Relaxed structures: AlGa2N3

The Ga and Al atoms of AlGa2N3 were arranged in different patterns on the sites that they share. All patterns used one cell of 12 atoms with 6 of these sites, and the atoms and the lattice relaxed.

AlGa2N3 (Cm), relaxed in PBEsol (VASP):
{"group": "Cm", "cell": {"a": 5.458, "b": 9.455, "c": 5.458, "beta": 109.47}, "sites": [["Al", "4b", 0.0191, 0.3335, 0.061], ["Ga", "2a", 0.0191, 0, 0.0612], ["Ga", "2a", 0.02, 0.5, 0.5621], ["Ga", "4b", 0.0193, 0.1677, 0.5621], ["N", "2a", 0.1387, 0.5, 0.9413], ["N", "2a", 0.1441, 0, 0.4381], ["N", "4b", 0.142, 0.3337, 0.4287], ["N", "4b", 0.1496, 0.1707, 0.9417]]}
